Relaxed structures: RuAuZn2

One point defect at a time was put into RuAuZn2: Au-on-Ru antisite; Zn-on-Au antisite; Ru-on-Au antisite. The perfect cell has 32 atoms. Its lattice was held, and the atoms relaxed.

RuAuZn2 (P4/mmm), relaxed in PBEsol:
{"group": "P4/mmm", "cell": {"a": 4.086, "c": 3.367}, "sites": [["Au", "1c", 0.5, 0.5, 0], ["Ru", "1a", 0, 0, 0], ["Zn", "2e", 0, 0.5, 0.5]]}

A neutral Au-on-Ru antisite in RuAuZn2 (P4/mmm), 32-atom cell, relaxed in r2SCAN:
{"group": "I4/mmm", "cell": {"a": 8.225, "c": 13.498}, "sites": [["Au", "2a", 0, 0, 0], ["Au", "8f", 0.25, 0.25, 0.25], ["Au", "8h", 0.2481, 0.2481, 0.5], ["Ru", "2b", 0, 0, 0.5], ["Ru", "4c", 0, 0.5, 0], ["Ru", "4d", 0, 0.5, 0.25], ["Ru", "4e", 0, 0, 0.247], ["Zn", "16n", 0, 0.2493, 0.374], ["Zn", "16n", 0, 0.2571, 0.1268]]}

A neutral Au-on-Ru antisite in RuAuZn2 (P4/mmm), 32-atom cell, relaxed in PBEsol:
{"group": "I4/mmm", "cell": {"a": 8.172, "c": 13.469}, "sites": [["Au", "2a", 0, 0, 0], ["Au", "8f", 0.25, 0.25, 0.25], ["Au", "8h", 0.2483, 0.2483, 0.5], ["Ru", "2b", 0, 0, 0.5], ["Ru", "4c", 0, 0.5, 0], ["Ru", "4d", 0, 0.5, 0.25], ["Ru", "4e", 0, 0, 0.2479], ["Zn", "16n", 0, 0.2493, 0.3742], ["Zn", "16n", 0, 0.2561, 0.1268]]}

A neutral Zn-on-Au antisite in RuAuZn2 (P4/mmm), 32-atom cell, relaxed in r2SCAN:
{"group": "I4/mmm", "cell": {"a": 8.225, "c": 13.498}, "sites": [["Au", "2a", 0, 0, 0], ["Au", "4c", 0, 0.5, 0], ["Au", "4d", 0, 0.5, 0.25], ["Au", "4e", 0, 0, 0.2481], ["Ru", "8f", 0.25, 0.25, 0.25], ["Ru", "8h", 0.2433, 0.2433, 0.5], ["Zn", "2b", 0, 0, 0.5], ["Zn", "16n", 0, 0.248, 0.3741], ["Zn", "16n", 0, 0.2511, 0.1238]]}

A neutral Zn-on-Au antisite in RuAuZn2 (P4/mmm), 32-atom cell, relaxed in PBEsol:
{"group": "I4/mmm", "cell": {"a": 8.172, "c": 13.469}, "sites": [["Au", "2a", 0, 0, 0], ["Au", "4c", 0, 0.5, 0], ["Au", "4d", 0, 0.5, 0.25], ["Au", "4e", 0, 0, 0.2479], ["Ru", "8f", 0.25, 0.25, 0.25], ["Ru", "8h", 0.2437, 0.2437, 0.5], ["Zn", "2b", 0, 0, 0.5], ["Zn", "16n", 0, 0.248, 0.3742], ["Zn", "16n", 0, 0.2511, 0.1239]]}

A neutral Ru-on-Au antisite in RuAuZn2 (P4/mmm), 32-atom cell, relaxed in r2SCAN:
{"group": "I4/mmm", "cell": {"a": 8.225, "c": 13.498}, "sites": [["Au", "2a", 0, 0, 0], ["Au", "4c", 0, 0.5, 0], ["Au", "4d", 0, 0.5, 0.25], ["Au", "4e", 0, 0, 0.2502], ["Ru", "2b", 0, 0, 0.5], ["Ru", "8f", 0.25, 0.25, 0.25], ["Ru", "8h", 0.2492, 0.2492, 0.5], ["Zn", "16n", 0, 0.2454, 0.3767], ["Zn", "16n", 0, 0.2501, 0.1253]]}

A neutral Ru-on-Au antisite in RuAuZn2 (P4/mmm), 32-atom cell, relaxed in PBEsol:
{"group": "I4/mmm", "cell": {"a": 8.172, "c": 13.469}, "sites": [["Au", "2a", 0, 0, 0], ["Au", "4c", 0, 0.5, 0], ["Au", "4d", 0, 0.5, 0.25], ["Au", "4e", 0, 0, 0.2503], ["Ru", "2b", 0, 0, 0.5], ["Ru", "8f", 0.25, 0.25, 0.25], ["Ru", "8h", 0.2488, 0.2488, 0.5], ["Zn", "16n", 0, 0.2459, 0.3764], ["Zn", "16n", 0, 0.25, 0.1251]]}
